Relaxed structures: Ba2LaNbS6

Biaxial strain was applied to Ba2LaNbS6 in the (001) plane. Positive strain is tensile. The atoms and the rest of the lattice relaxed, so that the only stress is the imposed one.

Ba2LaNbS6 (C2/m), -0.8% biaxial strain in the (001) plane, relaxed in PBE (VASP):
{"group": "C2/m", "cell": {"a": 12.328, "b": 7.165, "c": 7.442, "beta": 124.0}, "sites": [["Ba", "4i", 0.2414, 0, 0.2283], ["La", "2c", 0, 0, 0.5], ["Nb", "2b", 0, 0.5, 0], ["S", "4i", 0.2292, 0.5, 0.3159], ["S", "8j", 0.0507, 0.2609, 0.8209]]}

Ba2LaNbS6 (C2/m), +0.8% biaxial strain in the (001) plane, relaxed in PBE (VASP):
{"group": "C2/m", "cell": {"a": 12.527, "b": 7.281, "c": 7.395, "beta": 125.0}, "sites": [["Ba", "4i", 0.2469, 0, 0.2315], ["La", "2c", 0, 0, 0.5], ["Nb", "2b", 0, 0.5, 0], ["S", "4i", 0.2304, 0.5, 0.317], ["S", "8j", 0.0485, 0.2632, 0.8182]]}

Ba2LaNbS6 (C2/m), +1.6% biaxial strain in the (001) plane, relaxed in PBE (VASP):
{"group": "C2/m", "cell": {"a": 12.626, "b": 7.339, "c": 7.372, "beta": 125.51}, "sites": [["Ba", "4i", 0.2499, 0.5, 0.7662], ["La", "2c", 0, 0, 0.5], ["Nb", "2b", 0, 0.5, 0], ["S", "4i", 0.231, 0.5, 0.3178], ["S", "8j", 0.0474, 0.2644, 0.8167]]}

Ba2LaNbS6 (C2/m), +1.6% biaxial strain in the (001) plane, other dimensions held, relaxed in PBE (VASP):
{"group": "C2/m", "cell": {"a": 12.626, "b": 7.339, "c": 7.456, "beta": 124.92}, "sites": [["Ba", "4i", 0.2464, 0, 0.2296], ["La", "2c", 0, 0, 0.5], ["Nb", "2b", 0, 0.5, 0], ["S", "4i", 0.2297, 0.5, 0.3152], ["S", "8j", 0.048, 0.2636, 0.8181]]}
